Relaxed structures: Pt4PdZn5

Films of Pt4PdZn5 were cut with (110) or (101) faces. Each has the bulk's composition, and bare surfaces. Indices refer to the conventional cell of the ordered crystal (P4/mmm). On the tetragonal axes of the simpler crystal in which Pd and Pt aren't told apart, (110) is of the type {110} and (101) is of the type {501}. The in-plane lattice was held at the bulk's, and all atoms relaxed.

Pt4PdZn5 (P4/mmm), relaxed in PBEsol:
{"group": "P4/mmm", "cell": {"a": 2.839, "c": 17.25}, "sites": [["Pd", "1a", 0, 0, 0], ["Pt", "2g", 0, 0, 0.1981], ["Pt", "2g", 0, 0, 0.3994], ["Zn", "1d", 0.5, 0.5, 0.5], ["Zn", "2h", 0.5, 0.5, 0.0984], ["Zn", "2h", 0.5, 0.5, 0.2989]]}

The (110) surface of Pt4PdZn5 (P4/mmm), 8.0 Å film, relaxed in r2SCAN:
40
Lattice="17.254 0 0 0 4.043 0 0 0 19.0223" pbc="T T F"
Zn 1.751 0 6.397
Zn 5.159 0 6.391
Zn 8.627 0 6.395
Zn 12.095 0 6.391
Zn 15.503 0 6.397
Pd 0 2.021 6.507
Pt 3.425 2.021 6.591
Pt 6.887 2.021 6.588
Pt 10.367 2.021 6.588
Pt 13.829 2.021 6.591
Pd 0 0 8.475
Pt 3.405 0 8.525
Pt 6.89 0 8.51
Pt 10.364 0 8.51
Pt 13.849 0 8.525
Zn 1.672 2.021 8.495
Zn 5.159 2.021 8.511
Zn 8.627 2.021 8.507
Zn 12.095 2.021 8.511
Zn 15.582 2.021 8.495
Zn 1.672 0 10.527
Zn 5.159 0 10.511
Zn 8.627 0 10.515
Zn 12.095 0 10.511
Zn 15.582 0 10.527
Pd 0 2.021 10.548
Pt 3.405 2.021 10.498
Pt 6.89 2.021 10.512
Pt 10.364 2.021 10.512
Pt 13.849 2.021 10.498
Pt 3.425 0 12.431
Pt 6.887 0 12.435
Pt 10.367 0 12.435
Pt 13.829 0 12.431
Pd 0 0 12.515
Zn 1.751 2.021 12.626
Zn 5.159 2.021 12.631
Zn 8.627 2.021 12.628
Zn 12.095 2.021 12.631
Zn 15.503 2.021 12.626

The (110) surface of Pt4PdZn5 (P4/mmm), 8.0 Å film, relaxed in PBEsol:
40
Lattice="17.25 0 0 0 4.0149 0 0 0 19.0223" pbc="T T F"
Zn 1.742 0 6.418
Zn 5.16 0 6.406
Zn 8.625 0 6.407
Zn 12.09 0 6.406
Zn 15.508 0 6.418
Pd 0 2.007 6.538
Pt 3.427 2.007 6.609
Pt 6.887 2.007 6.604
Pt 10.363 2.007 6.604
Pt 13.823 2.007 6.609
Pd 0 0 8.485
Pt 3.41 0 8.528
Pt 6.89 0 8.515
Pt 10.36 0 8.515
Pt 13.84 0 8.528
Zn 1.675 2.007 8.505
Zn 5.161 2.007 8.519
Zn 8.625 2.007 8.515
Zn 12.089 2.007 8.519
Zn 15.575 2.007 8.505
Zn 1.675 0 10.517
Zn 5.161 0 10.504
Zn 8.625 0 10.507
Zn 12.089 0 10.504
Zn 15.575 0 10.517
Pd 0 2.007 10.537
Pt 3.41 2.007 10.494
Pt 6.89 2.007 10.508
Pt 10.36 2.007 10.508
Pt 13.84 2.007 10.494
Pt 3.427 0 12.413
Pt 6.887 0 12.418
Pt 10.363 0 12.418
Pt 13.823 0 12.413
Pd 0 0 12.485
Zn 1.742 2.007 12.605
Zn 5.16 2.007 12.616
Zn 8.625 2.007 12.615
Zn 12.09 2.007 12.616
Zn 15.508 2.007 12.605

The (101) surface of Pt4PdZn5 (P4/mmm), 11.2 Å film, relaxed in r2SCAN:
40
Lattice="17.4892 0 0 0 2.8588 0 0 0 23.6537" pbc="T T F"
Zn 1.424 1.429 6.525
Pt 10.167 0 6.695
Pt 13.667 0 7.166
Zn 4.87 1.429 7.181
Zn 8.237 1.429 7.529
Pd 17.082 0 7.572
Pt 2.918 0 8.054
Zn 11.769 1.429 8.124
Zn 15.179 1.429 8.614
Pt 6.402 0 8.665
Zn 0.969 1.429 9.264
Pt 9.801 0 9.383
Zn 4.387 1.429 9.844
Pt 13.239 0 9.92
Pd 16.523 0 10.389
Zn 7.833 1.429 10.424
Pt 2.431 0 10.927
Zn 11.286 1.429 11.016
Pt 5.871 0 11.511
Zn 14.681 1.429 11.592
Pt 9.312 0 12.143
Zn 0.503 1.429 12.062
Zn 3.898 1.429 12.638
Pt 12.753 0 12.727
Zn 7.35 1.429 13.23
Pd 16.149 0 13.264
Pt 1.944 0 13.734
Zn 10.796 1.429 13.81
Pt 5.382 0 14.27
Zn 14.214 1.429 14.389
Pt 8.781 0 14.989
Zn 0.005 1.429 15.039
Zn 3.414 1.429 15.53
Pt 12.265 0 15.599
Pd 15.591 0 16.081
Zn 6.947 1.429 16.125
Pt 1.517 0 16.487
Zn 10.313 1.429 16.473
Pt 5.016 0 16.959
Zn 13.76 1.429 17.128

The (101) surface of Pt4PdZn5 (P4/mmm), 11.2 Å film, relaxed in PBEsol:
40
Lattice="17.4821 0 0 0 2.839 0 0 0 23.6537" pbc="T T F"
Zn 1.42 1.419 6.546
Pt 10.262 0 6.755
Pt 13.525 0 7.178
Zn 4.876 1.419 7.202
Zn 8.285 1.419 7.528
Pd 17.073 0 7.595
Pt 2.915 0 8.079
Zn 11.741 1.419 8.291
Zn 15.132 1.419 8.543
Pt 6.434 0 8.67
Zn 0.951 1.419 9.277
Pt 9.755 0 9.416
Zn 4.397 1.419 9.83
Pt 13.296 0 9.969
Pd 16.457 0 10.36
Zn 7.813 1.419 10.453
Pt 2.439 0 10.916
Zn 11.296 1.419 11.025
Pt 5.851 0 11.5
Zn 14.704 1.419 11.66
Zn 0.473 1.419 11.994
Pt 9.326 0 12.153
Zn 3.881 1.419 12.628
Pt 12.738 0 12.738
Zn 7.364 1.419 13.201
Pd 16.202 0 13.294
Pt 1.88 0 13.685
Zn 10.78 1.419 13.824
Pt 5.422 0 14.237
Zn 14.226 1.419 14.377
Pt 8.743 0 14.983
Zn 0.045 1.419 15.11
Zn 3.436 1.419 15.362
Pt 12.262 0 15.575
Pd 15.587 0 16.059
Zn 6.892 1.419 16.125
Pt 1.652 0 16.475
Zn 10.301 1.419 16.451
Pt 4.915 0 16.899
Zn 13.757 1.419 17.107
